MgCr3Fe2O8 (Cm)

The starting structure is Materials Project mp-2228448.

VASP relaxed the atoms and the lattice in PBE+U, with PBE PAW potentials (O, Mg, Cr_pv, Fe_pv), a 520 eV cutoff, Gaussian smearing of 0.05 eV, U = 3.7 eV on Cr d, U = 5.3 eV on Fe d and 5×5×5 k-points along the computed cell's own vectors. r2SCAN was run once at that geometry, with no U, from the same starting spins. Its potential for Cr has the 3p shell in the core. The spins are collinear and spin–orbit coupling is left out, so no moment has an orbital part. An atom's moment is the part within a sphere round it, so the atoms' moments needn't add up to the cell's. In a test, such moments on V to Ni lay typically 0.2 to 0.4 μB from measured ordered moments. In a test, a search of spin orders like the one below ended with antiparallel spins for three in four known antiferromagnets, and with parallel ones for seven in eight ferromagnets.

Computing times, on virtual CPUs of a shared Intel Xeon server
Method | k-points | Work | Runs | Total CPU time
PBE+U (VASP) | 5×5×5 | 1 cell of 14 atoms, relaxed | 10 | 2.8 h
r2SCAN (VASP) | 5×5×5 | 1 cell of 14 atoms, fixed geometry | 1 | 59 min
A total includes any relaxation, mostly from another method's geometry, and further runs for band edges, spin states, other properties or references, whose cells and meshes can differ.

The PBE+U formation energy is against the pure elements, each relaxed by the same method but with no U on Cr or Fe. It includes the fitted corrections of Wang et al. (2021) that the Materials Project uses: −0.687 eV for each O, −1.999 eV for each Cr and −2.256 eV for each Fe. In a test on known compounds, such values lay typically 0.05 eV per atom from measured enthalpies, and over 0.18 in one case of ten. It doesn't show whether the crystal is stable against other compounds.

Property | Method and value
Net spin moment of the 14-atom cell | PBE+U gives 6.00 μB, r2SCAN gives 6.00 μB
Formation energy | PBE+U gives −2.272 eV/atom
Volume | PBE+U gives 11.05 Å³ per atom

In PBE+U the state given has antiparallel spins that don't cancel, and a gap at the computed k-points. Its spins started with sizes of 4 μB on Cr and 5 μB on Fe. The crystal was first relaxed from a start with parallel spins, and two other patterns of signs were then tried at that geometry. The lower lay 204 meV per atom of Cr or Fe below the first state, so it was relaxed in its turn and is the one given. The first had parallel spins, with a net moment of 18.00 μB for this cell. An order that wasn't tried may lie lower. The relaxation kept the symmetry of the atoms and their starting spins. Any distortions of under 0.02 Å were then averaged out.

The crystal is monoclinic, Cm (No. 8), with a = 10.360 Å, b = 6.060 Å, c = 6.062 Å, β = 125.6°. These and the sites are of the conventional cell, and the computed one has 14 atoms.

Element | Site | Position | Spin moment in PBE+U (μB) | Spin moment in r2SCAN (μB)
O | 4b | 0.3834, 0.2269, 0.3842 | 0.09 | 0.10
O | 2a | 0.6176, 0, 0.3921 | 0.11 | 0.11
O | 2a | 0.6164, 0, 0.8430 | 0.01 | 0.00
O | 2a | 0.1340, 0, 0.4123 | 0.03 | 0.06
O | 4b | 0.3644, 0.2237, 0.8630 | 0.11 | 0.15
O | 2a | 0.1326, 0, 0.8526 | 0.12 | 0.15
Mg | 2a | 0.7506, 0, 0.2512 | 0.00 | 0.00
Cr | 4b | 0.1248, 0.2508, 0.6249 | −2.92 | −2.85
Cr | 2a | 0.3751, 0, 0.6248 | 2.94 | 2.88
Fe | 2a | 0.0026, 0, 0.0026 | 3.73 | 3.68
Fe | 2a | 0.3757, 0, 0.1271 | 4.30 | 4.08